Relaxed structures: WMoN2

In WMoN2, every W atom was replaced by Ti or Nb. Each began in the structure of WMoN2, and the atoms and the lattice relaxed within its symmetry.

NbMoN2 (P63/mmc), relaxed in LDA (VASP):
{"group": "P6_3/mmc", "cell": {"a": 2.848, "c": 11.427}, "sites": [["Mo", "2b", 0, 0, 0.25], ["N", "4f", "1/3", "2/3", 0.1323], ["Nb", "2a", 0, 0, 0]]}

TiMoN2 (P63/mmc), held on the lattice of WMoN2, relaxed in LDA (VASP):
{"group": "P6_3/mmc", "cell": {"a": 2.82, "c": 11.369}, "sites": [["Mo", "2b", 0, 0, 0.25], ["N", "4f", "1/3", "2/3", 0.1282], ["Ti", "2a", 0, 0, 0]]}
